Orthorhombic LaNiGeSi from first principles

The starting structure is that of LiLaGe2 (Pnma), with Li replaced by Ni, and the Ge on one of its sites replaced by Si.

Method
VASP relaxed the atoms and the lattice in PBE, with PBE PAW potentials (Si, Ni_pv, Ge_d, La), a 520 eV cutoff, Gaussian smearing of 0.1 eV and 4×6×3 k-points along the computed cell's own vectors. The spins are collinear and spin–orbit coupling is left out, so no moment has an orbital part. An atom's moment is the part within a sphere round it, so the atoms' moments needn't add up to the cell's.

Computing times, on virtual CPUs of a shared server
Method | k-points | Work | Runs | Total CPU time
PBE (VASP) | 4×6×3 | 1 cell of 16 atoms, relaxed | 4 | 3.9 h
A total includes any relaxation, mostly from another method's geometry, and further runs for band edges, spin states, other properties or references, whose cells and meshes can differ.

The PBE formation energy is against the pure elements, each relaxed by the same method, and has no fitted corrections. In a test on known compounds, such values lay typically 0.05 eV per atom from measured enthalpies, and over 0.18 in one case of ten. It doesn't show whether the crystal is stable against other compounds.

Results
Property | Method and value
Net spin moment of the 16-atom cell | PBE gives 0.00 μB
Formation energy | PBE gives −0.747 eV/atom
Volume | PBE gives 19.03 Å³ per atom

In PBE the state given has no atom with a moment of 0.1 μB or more, and no gap or one of under 0.1 eV. Its spins started with sizes of 1.5 μB on Ni. The crystal was first relaxed from a start with parallel spins, and two other patterns of signs were then tried at that geometry. Both ended with much the same moments as the first. An order that wasn't tried may lie lower. The relaxation kept the symmetry of the atoms and their starting spins. Any distortions of under 0.02 Å were then averaged out.

Structure
The crystal is orthorhombic, Pnma (No. 62), with a = 6.889 Å, b = 4.193 Å, c = 10.544 Å. These and the sites are of the conventional cell, and the computed one has 16 atoms.

Element | Site | Position | Spin moment in PBE (μB)
Si | 4c | 0.1669, 1/4, 0.3276 | 0.00
Ni | 4c | 0.4981, 1/4, 0.3573 | 0.00
Ge | 4c | 0.1540, 1/4, 0.9328 | 0.00
La | 4c | 0.1618, 1/4, 0.6266 | 0.00